Relaxed structures: Ca2RhPt3Si4

In Ca2RhPt3Si4, one Ca atom in 6 was replaced by Sc, Sr or Hf. All runs used one cell of 30 atoms, in which the atoms and the lattice relaxed.

Ca2RhPt3Si4 (C222), relaxed in r2SCAN:
{"group": "C222", "cell": {"a": 5.799, "b": 5.803, "c": 10.127}, "sites": [["Ca", "4k", 0.25, 0.25, 0.2532], ["Pt", "2b", 0, 0.5, 0], ["Pt", "4k", 0.25, 0.25, 0.6298], ["Rh", "2a", 0, 0, 0], ["Si", "2c", 0, 0.5, 0.5], ["Si", "2d", 0, 0, 0.5], ["Si", "4k", 0.25, 0.25, 0.8689]]}

Ca2RhPt3Si4 (C222), relaxed in PBEsol:
{"group": "C222", "cell": {"a": 5.765, "b": 5.77, "c": 10.106}, "sites": [["Ca", "4k", 0.25, 0.25, 0.2527], ["Pt", "2b", 0, 0.5, 0], ["Pt", "4k", 0.25, 0.25, 0.6303], ["Rh", "2a", 0, 0, 0], ["Si", "2c", 0, 0.5, 0.5], ["Si", "2d", 0, 0, 0.5], ["Si", "4k", 0.25, 0.25, 0.8684]]}

Ca2RhPt3Si4 (C222), relaxed in HSE06:
{"group": "C222", "cell": {"a": 5.784, "b": 5.785, "c": 10.131}, "sites": [["Ca", "4k", 0.25, 0.25, 0.2539], ["Pt", "2b", 0, 0.5, 0], ["Pt", "4k", 0.25, 0.25, 0.6301], ["Rh", "2a", 0, 0, 0], ["Si", "2c", 0, 0.5, 0.5], ["Si", "2d", 0, 0, 0.5], ["Si", "4k", 0.25, 0.25, 0.8693]]}

Ca2RhPt3Si4 (C222), relaxed in HSEsol:
{"group": "C222", "cell": {"a": 5.74, "b": 5.741, "c": 10.078}, "sites": [["Ca", "4k", 0.25, 0.25, 0.2536], ["Pt", "2b", 0, 0.5, 0], ["Pt", "4k", 0.25, 0.25, 0.6306], ["Rh", "2a", 0, 0, 0], ["Si", "2c", 0, 0.5, 0.5], ["Si", "2d", 0, 0, 0.5], ["Si", "4k", 0.25, 0.25, 0.8691]]}

Sc substituting for Ca in Ca2RhPt3Si4 (C222), 1 in 6, relaxed in r2SCAN:
30
Lattice="4.0824 4.0843 0 -8.1622 4.0816 0 0 0 10.1152" pbc="T T T"
Rh -0.008 0.011 0.017
Pt -2.029 2.035 0.018
Pt 2.03 2.048 0.018
Rh -4.081 4.082 0.008
Rh 0.008 4.073 0.017
Pt -2.039 6.125 0.009
Si -6.15 4.105 1.336
Si -2.011 4.06 1.336
Si 2.042 4.084 1.356
Ca -4.087 2.049 2.553
Sc 0 2.042 2.594
Ca -4.074 6.116 2.553
Pt -2.005 4.049 3.725
Pt -6.156 4.116 3.725
Pt 2.042 4.084 3.727
Si -4.081 4.082 5.02
Si -2.039 6.125 5.018
Si -0.011 0.012 5.051
Si -2.029 2.031 5.05
Si 2.03 2.053 5.05
Si 0.012 4.071 5.051
Pt -4.084 2.044 6.358
Pt 0 2.042 6.37
Pt -4.077 6.121 6.358
Ca -6.121 4.081 7.559
Ca -2.041 4.084 7.559
Ca 2.042 4.084 7.567
Si 0 2.042 8.784
Si -4.09 6.133 8.796
Si 0.011 6.116 8.796

Sc substituting for Ca in Ca2RhPt3Si4 (C222), 1 in 6, relaxed in PBEsol:
30
Lattice="4.0582 4.0605 0 -8.1155 4.0596 0 0 0 10.0976" pbc="T T T"
Rh -0.007 0.011 0.017
Pt -2.018 2.024 0.018
Pt 2.019 2.036 0.018
Rh 0.008 4.049 0.017
Rh -4.058 4.06 0.008
Pt -2.028 6.09 0.008
Si -2.003 4.039 1.338
Si -6.113 4.08 1.338
Si 2.029 4.06 1.358
Ca -4.063 2.037 2.544
Ca -4.052 6.083 2.544
Sc 0 2.03 2.577
Pt -1.996 4.028 3.714
Pt -6.119 4.092 3.714
Pt 2.029 4.06 3.717
Si -0.01 0.012 5.043
Si -2.017 2.02 5.042
Si 2.017 2.04 5.042
Si 0.011 4.048 5.043
Si -4.058 4.06 5.012
Si -2.028 6.09 5.01
Pt -4.061 2.033 6.353
Pt 0 2.03 6.367
Pt -4.054 6.087 6.353
Ca -6.086 4.059 7.553
Ca -2.029 4.061 7.553
Ca 2.029 4.06 7.559
Si 0 2.03 8.766
Si -4.067 6.098 8.774
Si 0.01 6.082 8.774

Sc substituting for Ca in Ca2RhPt3Si4 (C222), 1 in 6, relaxed in HSE06:
30
Lattice="4.0703 4.0726 0 -8.1356 4.0676 0 0 0 10.1212" pbc="T T T"
Rh -0.01 0.013 0.018
Pt -2.019 2.026 0.019
Pt 2.021 2.045 0.019
Rh -4.067 4.069 0.008
Rh 0.011 4.058 0.018
Pt -2.032 6.106 0.01
Si -2 4.044 1.331
Si -6.133 4.094 1.331
Si 2.036 4.072 1.363
Ca -4.072 2.04 2.557
Sc 0.001 2.035 2.615
Ca -4.062 6.098 2.557
Pt -1.998 4.035 3.718
Pt -6.136 4.103 3.718
Pt 2.036 4.072 3.734
Si -4.067 4.069 5.016
Si -2.032 6.106 5.013
Si -0.007 0.009 5.053
Si -2.025 2.028 5.052
Si 2.026 2.042 5.052
Si 0.009 4.062 5.053
Pt -4.075 2.041 6.367
Pt 0.001 2.035 6.369
Pt -4.059 6.098 6.367
Ca -6.101 4.068 7.562
Ca -2.033 4.07 7.562
Ca 2.036 4.072 7.562
Si 0.001 2.035 8.788
Si -4.079 6.117 8.811
Si 0.015 6.094 8.811

Sc substituting for Ca in Ca2RhPt3Si4 (C222), 1 in 6, relaxed in HSEsol:
30
Lattice="4.0388 4.0412 0 -8.0739 4.0375 0 0 0 10.0706" pbc="T T T"
Rh -0.01 0.013 0.018
Pt -2.005 2.011 0.018
Pt 2.006 2.029 0.018
Rh -4.036 4.039 0.008
Rh 0.011 4.027 0.018
Pt -2.017 6.059 0.01
Si -1.987 4.015 1.326
Si -6.086 4.062 1.326
Si 2.02 4.041 1.357
Ca -4.041 2.025 2.542
Ca -4.032 6.053 2.542
Sc 0.001 2.02 2.595
Pt -1.983 4.005 3.695
Pt 2.02 4.041 3.712
Pt -6.089 4.073 3.695
Si -0.007 0.008 5.029
Si -2.011 2.013 5.028
Si 2.012 2.027 5.028
Si -4.036 4.039 4.991
Si 0.008 4.032 5.029
Si -2.017 6.059 4.988
Pt -4.045 2.026 6.341
Pt 0.001 2.02 6.342
Pt -4.028 6.051 6.341
Ca -6.055 4.038 7.528
Ca -2.017 4.039 7.528
Ca 2.02 4.041 7.527
Si 0.001 2.02 8.742
Si 0.014 6.048 8.764
Si -4.048 6.071 8.764

Sr substituting for Ca in Ca2RhPt3Si4 (C222), 1 in 6, relaxed in r2SCAN:
30
Lattice="4.1195 4.1179 0 -8.2441 4.123 0 0 0 10.1308" pbc="T T T"
Si -6.171 4.113 1.317
Si -2.074 4.129 1.317
Si 2.059 4.119 1.308
Sr -0.001 2.06 2.575
Ca -4.125 6.184 2.566
Ca -0.001 6.176 2.566
Pt -6.158 4.098 3.761
Pt -2.088 4.145 3.761
Pt 2.059 4.119 3.782
Si -2.085 2.073 5.076
Si -4.123 4.121 5.089
Si -0.015 4.143 5.074
Si -6.16 6.17 5.076
Si -2.063 6.18 5.089
Si -4.111 8.218 5.074
Pt -4.127 2.066 6.393
Pt -0.001 2.06 6.35
Pt -4.118 6.177 6.393
Ca -6.187 4.126 7.567
Ca -2.059 4.117 7.567
Ca 2.059 4.119 7.554
Si -4.127 2.065 8.802
Si -0.001 2.06 8.793
Si -4.119 6.177 8.802
Pt -2.067 2.062 10.112
Rh -4.123 4.121 10.128
Rh -0.005 4.125 10.112
Pt -6.179 6.18 10.112
Pt -2.063 6.18 10.129
Rh -4.121 8.235 10.112

Sr substituting for Ca in Ca2RhPt3Si4 (C222), 1 in 6, relaxed in PBEsol:
30
Lattice="4.0939 4.0925 0 -8.1927 4.0973 0 0 0 10.1079" pbc="T T T"
Si -6.135 4.09 1.32
Si -2.059 4.102 1.32
Si 2.046 4.093 1.315
Sr -0.001 2.047 2.567
Ca -4.099 6.145 2.555
Ca -0.001 6.138 2.555
Pt -6.12 4.073 3.746
Pt -2.075 4.119 3.746
Pt 2.046 4.093 3.764
Si -2.068 2.059 5.062
Si -4.097 4.096 5.077
Si -0.014 4.113 5.06
Si -6.126 6.132 5.062
Si -2.05 6.142 5.077
Si -4.086 8.171 5.06
Pt -0.001 2.047 6.345
Pt -4.1 2.051 6.382
Pt -4.094 6.14 6.382
Ca 2.046 4.093 7.543
Ca -6.148 4.1 7.554
Ca -2.046 4.091 7.554
Si -0.001 2.047 8.769
Si -4.101 2.052 8.777
Si -4.094 6.139 8.777
Pt -2.054 2.049 10.091
Rh -4.097 4.096 10.105
Rh -0.004 4.1 10.091
Pt -6.141 6.142 10.091
Pt -2.05 6.142 10.106
Rh -4.096 8.184 10.091

Sr substituting for Ca in Ca2RhPt3Si4 (C222), 1 in 6, relaxed in HSE06:
30
Lattice="4.1064 4.1049 0 -8.216 4.1082 0 0 0 10.138" pbc="T T T"
Si -6.154 4.102 1.313
Si -2.064 4.112 1.313
Si 2.053 4.105 1.308
Sr -0.001 2.053 2.587
Ca -4.111 6.164 2.573
Ca 0.001 6.156 2.573
Pt -6.135 4.082 3.76
Pt -2.082 4.133 3.76
Pt 2.053 4.105 3.783
Si -2.078 2.066 5.077
Si -4.109 4.107 5.095
Si -0.015 4.129 5.075
Si -6.139 6.148 5.077
Si -2.055 6.16 5.095
Si -4.095 8.19 5.075
Pt -4.112 2.057 6.402
Pt -0.001 2.053 6.355
Pt -4.105 6.157 6.402
Ca -6.166 4.112 7.566
Ca -2.051 4.102 7.566
Ca 2.053 4.105 7.552
Si -4.112 2.057 8.812
Si -0.001 2.053 8.803
Si -4.105 6.157 8.812
Pt -2.059 2.054 10.119
Rh -4.109 4.107 10.136
Rh -0.003 4.111 10.119
Pt -6.158 6.16 10.119
Pt -2.055 6.16 10.136
Rh -4.107 8.208 10.119

Sr substituting for Ca in Ca2RhPt3Si4 (C222), 1 in 6, relaxed in HSEsol:
30
Lattice="4.0746 4.0731 0 -8.1539 4.0778 0 0 0 10.0808" pbc="T T T"
Si -6.108 4.072 1.308
Si -2.048 4.081 1.308
Si 2.036 4.074 1.304
Sr -0.001 2.037 2.57
Ca -4.08 6.117 2.556
Ca 0 6.109 2.556
Pt -6.089 4.051 3.733
Pt -2.067 4.101 3.733
Pt 2.036 4.074 3.754
Si -2.061 2.05 5.048
Si -0.015 4.096 5.046
Si -6.094 6.102 5.048
Si -4.066 8.129 5.046
Si -4.078 4.076 5.066
Si -2.04 6.113 5.067
Pt -0.001 2.037 6.326
Pt -4.081 2.041 6.37
Pt -4.075 6.111 6.37
Ca -6.12 4.082 7.526
Ca -2.036 4.071 7.526
Ca 2.036 4.074 7.512
Si -4.081 2.042 8.76
Si -0.001 2.037 8.751
Si -4.075 6.11 8.76
Pt -2.043 2.039 10.063
Rh -4.078 4.076 10.079
Rh -0.004 4.08 10.063
Pt -6.112 6.114 10.063
Pt -2.04 6.113 10.079
Rh -4.077 8.146 10.063

Hf substituting for Ca in Ca2RhPt3Si4 (C222), 1 in 6, relaxed in r2SCAN:
30
Lattice="4.0792 4.0814 0 -8.1539 4.077 0 0 0 10.099" pbc="T T T"
Rh -0.009 0.019 0.026
Pt -2.021 2.033 0.024
Pt 2.022 2.047 0.024
Rh -4.076 4.078 0.012
Rh 0.01 4.061 0.026
Pt -2.037 6.119 0.012
Si -1.998 4.048 1.337
Si -6.154 4.109 1.337
Si 2.04 4.081 1.355
Ca -4.091 2.056 2.543
Ca -4.061 6.101 2.543
Hf 0.001 2.04 2.609
Pt -1.988 4.03 3.717
Pt -6.164 4.127 3.717
Pt 2.04 4.081 3.708
Si -2.033 2.019 5.045
Si 2.034 2.06 5.045
Si -4.076 4.078 5.001
Si 0.022 4.074 5.045
Si 4.058 4.087 5.045
Si -2.037 6.119 4.998
Pt -4.085 2.047 6.347
Pt 0.001 2.04 6.337
Pt -4.068 6.11 6.347
Ca -6.115 4.076 7.551
Ca -2.037 4.081 7.551
Ca 2.04 4.081 7.566
Si 0.001 2.04 8.753
Si -4.091 6.134 8.784
Si 0.017 6.105 8.784

Hf substituting for Ca in Ca2RhPt3Si4 (C222), 1 in 6, relaxed in PBEsol:
30
Lattice="4.0557 4.0581 0 -8.1084 4.0552 0 0 0 10.0807" pbc="T T T"
Rh -0.008 0.019 0.027
Pt -2.01 2.022 0.025
Pt 2.011 2.035 0.025
Rh 0.009 4.038 0.027
Rh -4.054 4.056 0.011
Pt -2.026 6.085 0.01
Si -1.992 4.03 1.338
Si -6.116 4.083 1.338
Si 2.028 4.058 1.356
Ca -4.065 2.041 2.535
Ca -4.042 6.071 2.535
Hf 0 2.029 2.589
Pt -1.98 4.01 3.705
Pt -6.128 4.103 3.705
Pt 2.028 4.058 3.701
Si -2.021 2.011 5.037
Si 2.021 2.046 5.037
Si -4.054 4.056 4.991
Si 0.019 4.051 5.036
Si 4.038 4.065 5.036
Si -2.026 6.085 4.988
Pt -4.063 2.036 6.34
Pt 0 2.029 6.336
Pt -4.045 6.076 6.34
Ca -6.081 4.055 7.543
Ca -2.026 4.058 7.543
Ca 2.028 4.058 7.558
Si 0 2.029 8.736
Si -4.068 6.099 8.76
Si 0.016 6.071 8.76

Hf substituting for Ca in Ca2RhPt3Si4 (C222), 1 in 6, relaxed in HSE06:
30
Lattice="4.0677 4.0701 0 -8.1313 4.0659 0 0 0 10.0987" pbc="T T T"
Rh -0.011 0.022 0.025
Pt -2.011 2.025 0.023
Pt 2.012 2.044 0.023
Rh 0.012 4.046 0.025
Rh -4.065 4.067 0.013
Pt -2.031 6.102 0.015
Si -1.988 4.034 1.332
Si -6.142 4.101 1.332
Si 2.035 4.069 1.362
Ca -4.077 2.047 2.545
Ca -4.053 6.088 2.545
Hf 0.001 2.034 2.639
Pt -1.987 4.022 3.71
Pt -6.143 4.112 3.71
Pt 2.035 4.069 3.716
Si -2.035 2.02 5.043
Si 2.037 2.048 5.043
Si -4.065 4.067 4.995
Si 0.016 4.072 5.043
Si 4.053 4.067 5.043
Si -2.031 6.102 4.993
Pt 0.001 2.034 6.318
Pt -4.078 2.047 6.354
Pt -4.052 6.088 6.354
Ca -6.1 4.067 7.549
Ca -2.03 4.068 7.549
Ca 2.035 4.069 7.554
Si 0.001 2.034 8.744
Si -4.083 6.123 8.794
Si 0.021 6.082 8.794

Hf substituting for Ca in Ca2RhPt3Si4 (C222), 1 in 6, relaxed in HSEsol:
30
Lattice="4.0365 4.0393 0 -8.0696 4.0359 0 0 0 10.0487" pbc="T T T"
Rh -0.011 0.022 0.025
Pt -1.996 2.01 0.023
Pt 1.997 2.028 0.023
Rh -4.034 4.037 0.013
Rh 0.012 4.016 0.025
Pt -2.016 6.057 0.014
Si -1.976 4.006 1.326
Si -6.093 4.068 1.326
Si 2.019 4.039 1.357
Ca -4.045 2.031 2.53
Ca -4.024 6.044 2.53
Hf 0.001 2.019 2.615
Pt -1.973 3.993 3.686
Pt 2.019 4.039 3.695
Pt -6.096 4.081 3.686
Si -2.02 2.006 5.019
Si 2.021 2.032 5.019
Si -4.034 4.037 4.971
Si 0.014 4.041 5.019
Si 4.024 4.036 5.019
Si -2.016 6.057 4.968
Pt -4.048 2.032 6.328
Pt 0.001 2.019 6.294
Pt -4.021 6.042 6.328
Ca -6.055 4.037 7.516
Ca -2.014 4.037 7.516
Ca 2.019 4.039 7.519
Si 0.001 2.019 8.7
Si 0.02 6.037 8.747
Si -4.052 6.077 8.747
